CsSnF2Br (Cm)

The starting structure is a calculated one, made by putting other elements into a structure from the Materials Project or the Crystallography Open Database and relaxing it with the learned potential PET-OMat.

Method
Our DFT code relaxed the cell in PBEsol, with our DFT code's soft PAW datasets, plane waves to 420 eV, Gaussian smearing of 0.02 eV. That geometry also served for the hybrid HSE06 (our DFT code) and TASK (VASP).

Computing times, on virtual CPUs of a shared AMD EPYC server
Method | k-points | One run
PBEsol (our DFT code) | 5×5×4 | 24 s on 1 CPU
TASK (VASP) | 5×5×4 | not given
DD-PBE0 (VASP) | 3×3×3 | not given
HSE06 (our DFT code) | 3×3×3 | 31 s on 1 CPU
One run is the wall time to compute the 5-atom cell from scratch, at fixed geometry with those k-points, plus any analysis of its bands, orbitals and charges, which differs between methods. One run of DD-PBE0 (VASP) leaves out the run for its permittivity.

The formation energy's elemental references include the Br2 molecule. TASK is a meta-GGA for band gaps, whose exchange depends strongly on the kinetic energy density, with LDA correlation.

Structure
The crystal is monoclinic (Cm). Its primitive cell in extended XYZ format, in Å:
5
Lattice="-3.5661 3.5112 0.0011 3.5661 3.5112 0.0011 0 -1.0292 -5.9331" pbc="T T T"
F -1.445 2.012 -1.598
F 1.445 2.012 -1.598
Br 0 2.482 -4.764
Sn 0 3.405 -2.064
Cs 0 5.956 -5.862

Cs has 4 F at 3.01 to 3.07 Å; Sn has 1 Br at 2.85 and 2 F at 2.06 Å.

Stability
At 0 K, PBEsol finds no imaginary vibration at the zone centre, though PBEsol+D3(BJ) in the program GPAW finds almost no stiffness against one strain.

Properties
Band gap (eV): PBEsol gives 2.91, HSE06 gives 3.80, TASK gives 4.21
Formation energy (eV/atom): PBEsol gives −2.104
Volume per atom (Å³): PBEsol gives 29.71
Mean static permittivity: PBEsol gives 13.1
Bulk modulus (GPa): PBEsol gives 10
Harmonic-mean hole mass (m_e): PBEsol gives 0.85, TASK gives 0.87

In PBEsol the gap is direct; the valence edge is mainly Sn s and Br p; the conduction edge is mainly Sn p. PBEsol+D3(BJ) in the program GPAW disagrees on the volume per atom, giving 27.06 Å³. r2SCAN in our DFT code has no result, as its relaxation didn't settle in 14 steps. r2SCAN in the program VASP has no result, as its relaxation didn't settle in 14 steps.